Relaxed structures: La2O2S

Films of La2O2S with (11-20) faces were cut to different thicknesses. Each has the bulk's composition, and bare surfaces. The in-plane lattice was held at the bulk's, and all atoms relaxed.

The (11-20) surface of La2O2S (P-3m1), 4.1 Å film, relaxed in PBE (Quantum ESPRESSO):
10
Lattice="6.969 0 0 0 7.0479 0 0 0 15.0317" pbc="T T F"
S 3.484 3.524 6.463
O 0.837 1.091 6.63
O 6.132 5.957 6.63
La 5.445 1.15 6.74
La 1.524 5.898 6.74
La 1.524 2.374 8.292
La 5.445 4.674 8.292
O 6.132 2.433 8.401
O 0.837 4.615 8.401
S 3.484 0 8.568

The (11-20) surface of La2O2S (P-3m1), 6.1 Å film, relaxed in PBE (Quantum ESPRESSO):
15
Lattice="6.969 0 0 0 7.0479 0 0 0 17.0633" pbc="T T F"
S 3.484 3.524 6.439
La 5.555 1.16 6.617
La 1.414 5.888 6.617
O 0.858 1.06 6.653
O 6.111 5.988 6.653
S 3.484 0 8.532
O 6.067 2.32 8.532
La 1.653 2.369 8.532
O 0.902 4.728 8.532
La 5.316 4.679 8.532
O 0.858 1.06 10.411
La 5.555 1.16 10.446
La 1.414 5.888 10.446
O 6.111 5.988 10.411
S 3.484 3.524 10.625

The (11-20) surface of La2O2S (P-3m1), 8.1 Å film, relaxed in PBE (Quantum ESPRESSO):
20
Lattice="6.969 0 0 0 7.0479 0 0 0 19.095" pbc="T T F"
S 3.484 3.524 6.444
O 0.834 1.078 6.65
O 6.135 5.97 6.65
La 5.515 1.164 6.661
La 1.454 5.884 6.661
La 1.577 2.366 8.437
La 5.392 4.682 8.437
S 3.484 0 8.485
O 6.056 2.336 8.532
O 0.913 4.712 8.532
O 0.913 1.188 10.563
S 3.484 3.524 10.61
O 6.056 5.86 10.563
La 5.392 1.158 10.658
La 1.577 5.89 10.658
La 1.454 2.36 12.434
O 6.135 2.446 12.445
O 0.834 4.602 12.445
La 5.515 4.688 12.434
S 3.484 0 12.651

The (11-20) surface of La2O2S (P-3m1), 10.2 Å film, relaxed in PBE (Quantum ESPRESSO):
25
Lattice="6.969 0 0 0 7.0479 0 0 0 21.1267" pbc="T T F"
S 3.484 3.524 6.442
O 0.845 1.068 6.648
La 5.529 1.166 6.638
La 1.44 5.882 6.638
O 6.124 5.98 6.648
S 3.484 0 8.481
O 6.075 2.329 8.526
La 1.601 2.359 8.467
O 0.894 4.718 8.526
La 5.368 4.688 8.467
O 0.917 1.161 10.563
La 5.48 1.163 10.563
S 3.484 3.524 10.563
La 1.489 5.885 10.563
O 6.052 5.886 10.563
S 3.484 0 12.645
O 6.075 2.329 12.601
O 0.894 4.718 12.601
La 1.601 2.359 12.66
La 5.368 4.688 12.66
O 0.845 1.068 14.479
La 5.529 1.166 14.489
La 1.44 5.882 14.489
O 6.124 5.98 14.479
S 3.484 3.524 14.685
